Relaxed structures: KNbO3

In KNbO3, one Nb atom in 9 was replaced by Ga or Se. All runs used one cell of 45 atoms, in which the atoms and the lattice relaxed.

Ga substituting for Nb in KNbO3 (R3m), 1 in 9, spin-polarized, relaxed in r2SCAN:
{"group": "R3", "cell": {"a": 9.805, "c": 20.778}, "sites": [["Ga", "3a", 0, 0, 0.1693], ["K", "3a", 0, 0, 0.0027], ["K", "3a", 0, 0, 0.336], ["K", "3a", 0, 0, 0.6692], ["K", "9b", 0.0002, 0.6679, 0.8916], ["K", "9b", 0.0013, 0.3343, 0.1136], ["Nb", "3a", 0, 0, 0.5], ["Nb", "3a", 0, 0, 0.8384], ["Nb", "9b", 0.0066, 0.3239, 0.2786], ["Nb", "9b", 0.0161, 0.6731, 0.7265], ["O", "9b", 0.0002, 0.8327, 0.1139], ["O", "9b", 0.0003, 0.4977, 0.0025], ["O", "9b", 0.001, 0.8352, 0.4475], ["O", "9b", 0.0016, 0.1677, 0.5585], ["O", "9b", 0.1645, 0.8308, 0.6697], ["O", "9b", 0.1658, 0.0009, 0.8913], ["O", "9b", 0.1661, 0.4993, 0.8915], ["O", "9b", 0.1666, 0.8332, 0.0027], ["O", "9b", 0.1672, 0.6683, 0.447]]}

Ga substituting for Nb in KNbO3 (R3m), 1 in 9, spin-polarized, relaxed in PBEsol:
{"group": "R3", "cell": {"a": 9.773, "c": 20.717}, "sites": [["Ga", "3a", 0, 0, 0.1693], ["K", "3a", 0, 0, 0.0027], ["K", "3a", 0, 0, 0.3358], ["K", "3a", 0, 0, 0.6693], ["K", "9b", 0.0005, 0.6679, 0.8916], ["K", "9b", 0.0011, 0.334, 0.1137], ["Nb", "3a", 0, 0, 0.5002], ["Nb", "3a", 0, 0, 0.8382], ["Nb", "9b", 0.006, 0.3252, 0.2788], ["Nb", "9b", 0.0142, 0.6723, 0.7263], ["O", "9b", 0, 0.1677, 0.225], ["O", "9b", 0.0003, 0.5017, 0.336], ["O", "9b", 0.0012, 0.8349, 0.4472], ["O", "9b", 0.0014, 0.1673, 0.5583], ["O", "9b", 0.1651, 0.3335, 0.3361], ["O", "9b", 0.1656, 0.6667, 0.7804], ["O", "9b", 0.1663, 0.0011, 0.8916], ["O", "9b", 0.1666, 0.8332, 0.0027], ["O", "9b", 0.1672, 0.1658, 0.7805]]}

Ga substituting for Nb in KNbO3 (R3m), 1 in 9, spin-polarized, relaxed in r2SCAN+rVV10:
{"group": "R3", "cell": {"a": 9.775, "c": 20.717}, "sites": [["Ga", "3a", 0, 0, 0.1693], ["K", "3a", 0, 0, 0.0028], ["K", "3a", 0, 0, 0.3359], ["K", "3a", 0, 0, 0.6693], ["K", "9b", 0.0005, 0.6679, 0.8917], ["K", "9b", 0.0012, 0.334, 0.1137], ["Nb", "3a", 0, 0, 0.5002], ["Nb", "3a", 0, 0, 0.8384], ["Nb", "9b", 0.0063, 0.3241, 0.2787], ["Nb", "9b", 0.0155, 0.6729, 0.7265], ["O", "9b", 0, 0.8329, 0.1139], ["O", "9b", 0, 0.4982, 0.0026], ["O", "9b", 0.0011, 0.835, 0.4472], ["O", "9b", 0.0015, 0.1675, 0.5583], ["O", "9b", 0.1648, 0.8315, 0.6694], ["O", "9b", 0.1661, 0.0011, 0.8915], ["O", "9b", 0.1662, 0.4995, 0.8914], ["O", "9b", 0.1666, 0.8333, 0.0027], ["O", "9b", 0.1674, 0.1659, 0.7804]]}

Se substituting for Nb in KNbO3 (R3m), 1 in 9, spin-polarized, relaxed in r2SCAN:
{"group": "R3", "cell": {"a": 9.865, "c": 21.07}, "sites": [["K", "3a", 0, 0, 0.328], ["K", "3a", 0, 0, 0.6669], ["K", "3a", 0, 0, 0.9999], ["K", "9b", 0.0009, 0.6751, 0.2215], ["K", "9b", 0.0014, 0.3345, 0.7787], ["Nb", "3a", 0, 0, 0.497], ["Nb", "3a", 0, 0, 0.829], ["Nb", "9b", 0.0023, 0.6627, 0.0507], ["Nb", "9b", 0.0083, 0.3361, 0.6066], ["O", "9b", 0.0001, 0.5026, 0.3412], ["O", "9b", 0.0004, 0.8461, 0.1173], ["O", "9b", 0.0019, 0.5024, 0.6731], ["O", "9b", 0.0019, 0.8341, 0.7839], ["O", "9b", 0.0072, 0.1684, 0.5614], ["O", "9b", 0.1538, 0.4864, 0.8965], ["O", "9b", 0.166, 0.8313, 0.3392], ["O", "9b", 0.1668, 0.0065, 0.8946], ["O", "9b", 0.168, 0.165, 0.4504], ["Se", "3a", 0, 0, 0.1537]]}

Se substituting for Nb in KNbO3 (R3m), 1 in 9, spin-polarized, relaxed in PBEsol:
{"group": "R3", "cell": {"a": 9.815, "c": 20.921}, "sites": [["K", "3a", 0, 0, 0.0004], ["K", "3a", 0, 0, 0.329], ["K", "3a", 0, 0, 0.6671], ["K", "9b", 0.001, 0.6737, 0.2218], ["K", "9b", 0.0015, 0.3346, 0.7788], ["Nb", "3a", 0, 0, 0.498], ["Nb", "3a", 0, 0, 0.8298], ["Nb", "9b", 0.0023, 0.6638, 0.0517], ["Nb", "9b", 0.0064, 0.3361, 0.6074], ["O", "9b", 0.0002, 0.5018, 0.3405], ["O", "9b", 0.0005, 0.8445, 0.1167], ["O", "9b", 0.0013, 0.5008, 0.6726], ["O", "9b", 0.0019, 0.8335, 0.7836], ["O", "9b", 0.0059, 0.1676, 0.5613], ["O", "9b", 0.156, 0.4891, 0.8954], ["O", "9b", 0.1656, 0.8315, 0.339], ["O", "9b", 0.1666, 0.0055, 0.8944], ["O", "9b", 0.1676, 0.6695, 0.1169], ["Se", "3a", 0, 0, 0.1557]]}

Se substituting for Nb in KNbO3 (R3m), 1 in 9, spin-polarized, relaxed in r2SCAN+rVV10:
{"group": "R3", "cell": {"a": 9.821, "c": 20.949}, "sites": [["K", "3a", 0, 0, 0.0002], ["K", "3a", 0, 0, 0.3288], ["K", "3a", 0, 0, 0.6671], ["K", "9b", 0.0009, 0.6743, 0.2218], ["K", "9b", 0.0015, 0.3346, 0.7789], ["Nb", "3a", 0, 0, 0.4977], ["Nb", "3a", 0, 0, 0.8295], ["Nb", "9b", 0.0022, 0.6632, 0.0513], ["Nb", "9b", 0.0068, 0.3362, 0.6071], ["O", "9b", 0.0005, 0.8457, 0.1171], ["O", "9b", 0.0016, 0.5013, 0.6728], ["O", "9b", 0.0021, 0.8336, 0.7837], ["O", "9b", 0.0064, 0.1679, 0.5613], ["O", "9b", 0.1554, 0.4884, 0.8957], ["O", "9b", 0.1648, 0.8313, 0.6741], ["O", "9b", 0.1659, 0.8316, 0.339], ["O", "9b", 0.1665, 0.0057, 0.8943], ["O", "9b", 0.1678, 0.6698, 0.1169], ["Se", "3a", 0, 0, 0.1547]]}
